Relaxed structures: Ag11CuSn4

Biaxial strain was applied to Ag11CuSn4 in the (001) plane. Positive strain is tensile. Indices refer to the conventional cell of the ordered crystal (Pm). The atoms and the rest of the lattice relaxed, so that the only stress is the imposed one.

Ag11CuSn4 (Pm), -1% biaxial strain in the (001) plane, relaxed in PBE (VASP):
{"group": "Pm", "cell": {"a": 5.166, "b": 4.747, "c": 12.328, "beta": 90.1}, "sites": [["Ag", "1a", 0.1543, 0, 0.8743], ["Ag", "1a", 0.167, 0, 0.1245], ["Ag", "1a", 0.1684, 0, 0.3745], ["Ag", "1a", 0.1716, 0, 0.627], ["Ag", "1a", 0.6754, 0, 0.2482], ["Ag", "1a", 0.6772, 0, 0.7536], ["Ag", "1b", 0.3209, 0.5, 0.9967], ["Ag", "1b", 0.3269, 0.5, 0.5013], ["Ag", "1b", 0.8301, 0.5, 0.1179], ["Ag", "1b", 0.8332, 0.5, 0.3755], ["Ag", "1b", 0.8351, 0.5, 0.6308], ["Cu", "1b", 0.8344, 0.5, 0.876], ["Sn", "1a", 0.6748, 0, 0.9936], ["Sn", "1a", 0.6777, 0, 0.5017], ["Sn", "1b", 0.3248, 0.5, 0.2488], ["Sn", "1b", 0.3283, 0.5, 0.7558]]}

Ag11CuSn4 (Pm), -2% biaxial strain in the (001) plane, relaxed in PBE (VASP):
{"group": "Pm", "cell": {"a": 5.113, "b": 4.699, "c": 12.518, "beta": 90.06}, "sites": [["Ag", "1a", 0.1555, 0, 0.8742], ["Ag", "1a", 0.1687, 0, 0.1238], ["Ag", "1a", 0.1708, 0, 0.3745], ["Ag", "1a", 0.1743, 0, 0.6275], ["Ag", "1a", 0.6761, 0, 0.2483], ["Ag", "1a", 0.678, 0, 0.7542], ["Ag", "1b", 0.3205, 0.5, 0.9961], ["Ag", "1b", 0.3261, 0.5, 0.5012], ["Ag", "1b", 0.8272, 0.5, 0.118], ["Ag", "1b", 0.8305, 0.5, 0.3755], ["Ag", "1b", 0.8334, 0.5, 0.6307], ["Cu", "1b", 0.834, 0.5, 0.8762], ["Sn", "1a", 0.6766, 0, 0.9929], ["Sn", "1a", 0.6812, 0, 0.5021], ["Sn", "1b", 0.3208, 0.5, 0.2484], ["Sn", "1b", 0.3263, 0.5, 0.7564]]}

Ag11CuSn4 (Pm), -3% biaxial strain in the (001) plane, relaxed in PBE (VASP):
{"group": "Pm", "cell": {"a": 5.061, "b": 4.651, "c": 12.774, "beta": 90.07}, "sites": [["Ag", "1a", 0.1569, 0, 0.8743], ["Ag", "1a", 0.1712, 0, 0.1227], ["Ag", "1a", 0.1747, 0, 0.3746], ["Ag", "1a", 0.1783, 0, 0.6283], ["Ag", "1a", 0.678, 0, 0.2484], ["Ag", "1a", 0.6795, 0, 0.755], ["Ag", "1b", 0.3191, 0.5, 0.9953], ["Ag", "1b", 0.3244, 0.5, 0.5013], ["Ag", "1b", 0.8233, 0.5, 0.1181], ["Ag", "1b", 0.8267, 0.5, 0.3754], ["Ag", "1b", 0.8311, 0.5, 0.6309], ["Cu", "1b", 0.8324, 0.5, 0.876], ["Sn", "1a", 0.6785, 0, 0.992], ["Sn", "1a", 0.6861, 0, 0.5027], ["Sn", "1b", 0.3157, 0.5, 0.2478], ["Sn", "1b", 0.3241, 0.5, 0.7572]]}

Ag11CuSn4 (Pm), -3% biaxial strain in the (001) plane, other dimensions held, relaxed in PBE (VASP):
{"group": "Pm", "cell": {"a": 5.061, "b": 4.651, "c": 12.176, "beta": 90.16}, "sites": [["Ag", "1a", 0.1548, 0, 0.8742], ["Ag", "1a", 0.169, 0, 0.1242], ["Ag", "1a", 0.1704, 0, 0.3745], ["Ag", "1a", 0.1724, 0, 0.627], ["Ag", "1a", 0.6759, 0, 0.7537], ["Ag", "1a", 0.676, 0, 0.2482], ["Ag", "1b", 0.3219, 0.5, 0.9965], ["Ag", "1b", 0.3271, 0.5, 0.5015], ["Ag", "1b", 0.8292, 0.5, 0.1184], ["Ag", "1b", 0.8321, 0.5, 0.3755], ["Ag", "1b", 0.8334, 0.5, 0.6306], ["Cu", "1b", 0.8325, 0.5, 0.8758], ["Sn", "1a", 0.6751, 0, 0.9937], ["Sn", "1a", 0.6787, 0, 0.5015], ["Sn", "1b", 0.3242, 0.5, 0.2488], ["Sn", "1b", 0.3272, 0.5, 0.7558]]}
